Relaxed structures: V3CN2

Films of V3CN2 with (10-10) faces were cut to different thicknesses. Each has the bulk's composition, and bare surfaces. Indices refer to the conventional cell of the ordered crystal (P-3m1). On the cubic axes of the simpler crystal in which C and N aren't told apart, (10-10) is of the type {211}. The in-plane lattice was held at the bulk's, and all atoms relaxed.

V3CN2 (P-3m1), relaxed in PBE (VASP):
{"group": "P-3m1", "cell": {"a": 2.916, "c": 7.202}, "sites": [["C", "1b", 0, 0, 0.5], ["N", "2d", "1/3", "2/3", 0.1653], ["V", "1a", 0, 0, 0], ["V", "2d", "1/3", "2/3", 0.6608]]}

The (10-10) surface of V3CN2 (P-3m1), 5.1 Å film, relaxed in PBE (VASP):
12
Lattice="2.9159 0 0 0 7.2012 0 0 0 17.2194" pbc="T T F"
N 0 1.001 6.552
V 0 4.848 6.837
C 1.458 3.652 7.236
V 1.458 0.243 7.315
V 0 2.475 8.053
N 0 6 8.248
N 1.458 1.201 8.972
V 1.458 4.727 9.166
V 0 6.958 9.905
C 0 3.549 9.983
V 1.458 2.353 10.382
N 1.458 6.2 10.668

The (10-10) surface of V3CN2 (P-3m1), 7.6 Å film, relaxed in PBE (VASP):
18
Lattice="2.9159 0 0 0 7.2012 0 0 0 19.7511" pbc="T T F"
N 0 1.016 6.557
V 0 4.922 6.785
C 1.458 3.7 7.182
V 1.458 0.293 7.338
V 0 2.592 8.068
N 0 6.066 8.221
N 1.458 1.263 8.985
V 1.458 4.774 9.091
V 0 0 9.876
C 0 3.601 9.876
V 1.458 2.427 10.66
N 1.458 5.939 10.766
N 0 1.135 11.53
V 0 4.61 11.683
V 1.458 6.909 12.413
C 1.458 3.501 12.569
V 0 2.279 12.966
N 0 6.185 13.194

The (10-10) surface of V3CN2 (P-3m1), 10.1 Å film, relaxed in PBE (VASP):
24
Lattice="2.9159 0 0 0 7.2012 0 0 0 22.2828" pbc="T T F"
N 0 1.061 6.585
V 0 4.866 6.802
C 1.458 3.655 7.22
V 1.458 0.289 7.325
V 0 2.55 8.132
N 0 6.053 8.179
N 1.458 1.23 9.009
V 1.458 4.805 9.116
V 0 7.108 9.824
C 0 3.616 9.88
V 1.458 2.455 10.693
N 1.458 6.029 10.75
N 0 1.172 11.532
V 0 4.746 11.589
C 1.458 3.585 12.402
V 1.458 0.094 12.459
V 0 2.396 13.167
N 0 5.971 13.274
N 1.458 1.149 14.104
V 1.458 4.651 14.151
V 0 6.912 14.958
C 0 3.546 15.063
V 1.458 2.335 15.481
N 1.458 6.14 15.698
